Ni4CdSb (C2/m)

This crystal was built from Ni4ZnSb (C2/m) by replacing Zn by Cd.

Structure relaxed by r2SCAN in our DFT code. Relaxed separately: PBEsol (our DFT code), the machine-learned potential MACE-MPA-0 and SOGGA (VASP).

Computing times, on virtual CPUs of a shared AMD EPYC server
Method | k-points | One run
r2SCAN (our DFT code) | 10×10×8 | 95 s on 1 CPU
PBEsol (our DFT code) | 10×10×8 | 66 s on 1 CPU
SOGGA (VASP) | 10×10×8 | not given
r2SCAN+rVV10 (our DFT code) | 10×10×8 | 49 s on 1 CPU
HSE06 (our DFT code) | 8×8×7 | 45 s on 6 CPUs
MACE-MPA-0 | n/a | under 1 s on 1 CPU
PBEsol+DMFT (w2dynamics) | 8×8×8 | not given
One run is the wall time to compute the 6-atom cell from scratch, at fixed geometry with those k-points, plus any analysis of its bands, orbitals and charges, which differs between methods. DMFT's k-points and times are for primitive cells, which can have fewer atoms, and one run covers its bands and all the iterations of its loop.

A machine-learned potential finds that this structure, once disturbed, distorts and gains at least 25 meV per atom. The properties listed below are for a state with no moment on Ni. SOGGA is a GGA for solids, which keeps the gradient expansion to second order. The density of states is a broadened average over interpolated bands, and can be 20% or more from the value at the Fermi level itself.

Property | r2SCAN | PBEsol | MACE-MPA-0 | SOGGA
Formation energy (eV/atom) | 0.077 | 0.008 | 0.028 | −0.020
Volume per atom (Å³) | 13.40 | 13.21 | 13.87 | 13.10
Bulk modulus (GPa) | n/a | 165 | n/a | n/a
Density of states at E_F (states/eV per atom) | 0.70 | 0.74 | n/a | 0.74
Shear modulus (GPa) | n/a | 27 | n/a | n/a
Debye temperature from elasticity (K) | n/a | 238 | n/a | n/a
Highest phonon at Γ (cm⁻¹) | 227 | 236 | 193 | n/a

It has no band gap in r2SCAN, and the states at the Fermi level are mainly Ni d. Dynamical mean-field theory (PBEsol+DMFT in w2dynamics; U = 8.5 eV and J = 0.93 eV on Ni d; a static U of 2 eV on Sb p) describes the paramagnet at 600 K. Such results depend on U and J, and some true Mott insulators stay metals. The paramagnet is a Fermi liquid. It has a mass enhancement of 1.5 and no large unscreened d moment.

At 0 K, r2SCAN finds it unstable, with imaginary vibration at the zone centre (down to 64i cm⁻¹). Local-orbital LDA in the program SIESTA and the hybrid HSE06 in our DFT code relax the crystal into a higher symmetry, or very nearly so. In r2SCAN it is unstable against its elements.

The crystal is monoclinic, C2/m (No. 12), with a = 4.465 Å, b = 8.081 Å, c = 4.460 Å, β = 92.5°. Its sites are Ni 4g (0, 0.330, 0), 4h (0, 0.172, 1/2); Cd 2a (0, 0, 0); Sb 2d (0, 1/2, 1/2).